Relaxed structures: SnGe

Biaxial strain was applied to SnGe in the (001) plane. Positive strain is tensile. The atoms and the rest of the lattice relaxed, so that the only stress is the imposed one.

SnGe (Imm2), -0.5% biaxial strain in the (001) plane, relaxed in PBE (GPAW):
{"group": "Imm2", "cell": {"a": 4.365, "b": 13.047, "c": 6.247}, "sites": [["Ge", "2a", 0, 0, 0.9787], ["Ge", "4d", 0, 0.1607, 0.7604], ["Sn", "2b", 0, 0.5, 0.7283], ["Sn", "4d", 0, 0.3276, 0.0112]]}

SnGe (Imm2), +0.5% biaxial strain in the (001) plane, relaxed in PBE (GPAW):
{"group": "Imm2", "cell": {"a": 4.409, "b": 13.178, "c": 6.194}, "sites": [["Ge", "2a", 0, 0, 0.9789], ["Ge", "4d", 0, 0.1605, 0.7602], ["Sn", "2b", 0, 0.5, 0.7284], ["Sn", "4d", 0, 0.3274, 0.0111]]}

SnGe (Imm2), +1% biaxial strain in the (001) plane, relaxed in PBE (GPAW):
{"group": "Imm2", "cell": {"a": 4.431, "b": 13.243, "c": 6.167}, "sites": [["Ge", "2a", 0, 0, 0.979], ["Ge", "4d", 0, 0.1604, 0.7601], ["Sn", "2b", 0, 0.5, 0.7285], ["Sn", "4d", 0, 0.3273, 0.0111]]}

SnGe (Imm2), +1% biaxial strain in the (001) plane, other dimensions held, relaxed in PBE (GPAW):
{"group": "Imm2", "cell": {"a": 4.431, "b": 13.243, "c": 6.221}, "sites": [["Ge", "2a", 0, 0, 0.9788], ["Ge", "4d", 0, 0.1605, 0.7603], ["Sn", "2b", 0, 0.5, 0.7283], ["Sn", "4d", 0, 0.3274, 0.0111]]}
